Relaxed structures: GeSi11

Shear strain was applied to GeSi11 between [100] and [010]. The strain is the decrease of the right angle between them, in hundredths of a radian. Indices refer to the conventional cell of the ordered crystal (C2). On the cubic axes of the simpler crystal in which Si and Ge aren't told apart, [010] is of the type <100> and [100] is of the type <210>. Only the atoms relaxed in the strained cells.

GeSi11 (C2), relaxed in LDA (VASP):
{"group": "C2", "cell": {"a": 12.136, "b": 5.427, "c": 7.678, "beta": 108.44}, "sites": [["Ge", "2b", 0, 0.4998, 0.5], ["Si", "2a", 0, 0.5003, 0], ["Si", "4c", 0.0002, 0.753, 0.7529], ["Si", "4c", 0.1667, 0.9999, 0.3324], ["Si", "4c", 0.1668, 0.2509, 0.0832], ["Si", "4c", 0.167, 0.0001, 0.8345], ["Si", "4c", 0.1686, 0.246, 0.5846]]}

GeSi11 (C2), +0.75% shear strain between [100] and [010], relaxed in r2SCAN (VASP):
12
Lattice="6.0901 -2.705 0.0001 6.1106 2.7507 0.0001 -2.4411 -0.0092 7.3217" pbc="T T T"
Si 7.93 -1.329 0.611
Si 9.757 0.037 1.21
Si 5.502 1.403 1.808
Si 1.221 0.004 2.432
Si 3.023 -1.377 3.042
Ge 4.877 0.017 3.659
Si 6.73 -1.362 4.283
Si 8.535 0.031 4.887
Si 4.272 1.398 5.516
Si -0.002 0.001 6.108
Si 1.824 -1.352 6.714
Si 3.658 0.016 7.32

GeSi11 (C2), +0.75% shear strain between [100] and [010], relaxed in LDA (VASP):
12
Lattice="6.0581 -2.6906 0 6.0784 2.7361 0 -2.4283 -0.0091 7.2836" pbc="T T T"
Si 7.888 -1.322 0.608
Si 9.706 0.037 1.204
Si 5.473 1.393 1.801
Si 1.214 0.004 2.42
Si 3.01 -1.367 3.028
Ge 4.852 0.017 3.64
Si 6.692 -1.353 4.259
Si 8.49 0.031 4.861
Si 4.25 1.389 5.486
Si -0.002 0.001 6.076
Si 1.815 -1.345 6.679
Si 3.638 0.015 7.282

GeSi11 (C2), +1.5% shear strain between [100] and [010], relaxed in r2SCAN (VASP):
12
Lattice="6.0799 -2.6821 0.0001 6.1208 2.7736 0.0001 -2.4411 -0.0183 7.3217" pbc="T T T"
Si 7.927 -1.3 0.612
Si 9.755 0.074 1.208
Si 5.509 1.423 1.81
Si 1.219 0.009 2.431
Si 3.02 -1.365 3.044
Ge 4.875 0.036 3.657
Si 6.726 -1.337 4.284
Si 8.533 0.063 4.886
Si 4.28 1.414 5.518
Si -0.004 0.001 6.107
Si 1.821 -1.345 6.716
Si 3.656 0.029 7.319

GeSi11 (C2), +1.5% shear strain between [100] and [010], relaxed in LDA (VASP):
12
Lattice="6.0479 -2.6678 0 6.0886 2.7589 0 -2.4283 -0.0182 7.2836" pbc="T T T"
Si 7.885 -1.293 0.609
Si 9.704 0.073 1.202
Si 5.48 1.414 1.803
Si 1.212 0.009 2.418
Si 3.007 -1.356 3.029
Ge 4.849 0.035 3.638
Si 6.689 -1.328 4.261
Si 8.487 0.063 4.86
Si 4.257 1.405 5.487
Si -0.005 0.001 6.074
Si 1.812 -1.338 6.681
Si 3.636 0.029 7.281

GeSi11 (C2), +2.25% shear strain between [100] and [010], relaxed in r2SCAN (VASP):
12
Lattice="6.0697 -2.6592 0.0001 6.1311 2.7965 0.0001 -2.4411 -0.0275 7.3217" pbc="T T T"
Si 7.924 -1.27 0.614
Si 9.753 0.11 1.207
Si 5.517 1.444 1.811
Si 1.217 0.014 2.43
Si 3.017 -1.354 3.046
Ge 4.872 0.054 3.655
Si 6.723 -1.311 4.286
Si 8.531 0.095 4.885
Si 4.287 1.43 5.519
Si -0.006 0.001 6.105
Si 1.818 -1.338 6.718
Si 3.654 0.043 7.317

GeSi11 (C2), +2.25% shear strain between [100] and [010], relaxed in LDA (VASP):
12
Lattice="6.0377 -2.6451 0 6.0988 2.7816 0 -2.4283 -0.0273 7.2836" pbc="T T T"
Si 7.882 -1.264 0.611
Si 9.702 0.11 1.2
Si 5.487 1.435 1.805
Si 1.21 0.014 2.417
Si 3.004 -1.345 3.031
Ge 4.846 0.054 3.636
Si 6.686 -1.303 4.263
Si 8.485 0.095 4.858
Si 4.265 1.42 5.489
Si -0.007 0.001 6.073
Si 1.809 -1.331 6.683
Si 3.634 0.043 7.279
